Computed properties of CdHg2MnS4 (Cm)

This crystal was modelled from CdHg2ZnTe4 (Cm; itself made from CdTe by substitution) by replacing Te by S, then replacing Zn by Mn.

How was it computed?
Our DFT code relaxed the cell in HSE06, with our DFT code's soft PAW datasets, plane waves to 420 eV, Gaussian smearing of 0.1 eV. A copy was also relaxed with r2SCAN (our DFT code) and the machine-learned potential MACE-MPA-0.

Computing times, on virtual CPUs of a shared AMD EPYC server
Method | k-points | One run
HSE06 (our DFT code) | 10×10×6 | 2.9 min on 16 CPUs
r2SCAN (our DFT code) | 10×10×6 | 2.7 min on 4 CPUs
TASK (VASP) | 10×10×6 | not given
r2SCAN+rVV10 (our DFT code) | 10×10×6 | 1.9 min on 4 CPUs
MACE-MPA-0 | n/a | under 1 s on 1 CPU
One run is the wall time to compute the 8-atom cell from scratch, at fixed geometry with those k-points, plus any analysis of its bands, orbitals and charges, which differs between methods.

Spin-orbit coupling is left out of the properties listed below, though the crystal holds Hg. The formation energy's elemental references include antiferromagnetic fcc Mn and the S8 molecule. Bulk CdHg2MnS4 was computed with parallel spins. At its relaxed geometry under PBEsol, the lower of two antiparallel starts ends about 75 meV per magnetic atom lower, so the moment, gap and stability given are not the ground state's.

Where are the atoms?
The crystal is monoclinic (Cm). Its primitive cell in extended XYZ format, in Å:
8
Lattice="6.849 -2.0722 -0.0216 6.849 2.0722 -0.0216 -1.231 0 7.0296" pbc="T T T"
Mn 12.462 0 6.972
Cd 9.952 0 1.699
S 8.747 0 3.931
S 2.394 0 0.432
S 12.471 0 2.07
S 5.052 0 5.778
Hg 6.222 0 3.489
Hg 2.535 0 5.3

What does the calculation predict?
Property | HSE06 | r2SCAN | MACE-MPA-0
Band gap (eV) | 1.08 | 0.31 | n/a
Formation energy (eV/atom) | −0.613 | −0.594 | −0.382
Spin moment per atom (μB) | 0.62 | 0.62 | n/a
Volume per atom (Å³) | 24.93 | 24.75 | 25.50

Local-orbital LDA in the program CP2K disagrees on the band gap, giving 0.00 eV. OptB88-vdW in the program VASP disagrees on the band gap, giving 0.00 eV.

What is known of its stability?
At 0 K, MACE-MPA-0 finds no imaginary vibration in a supercell of 64 atoms.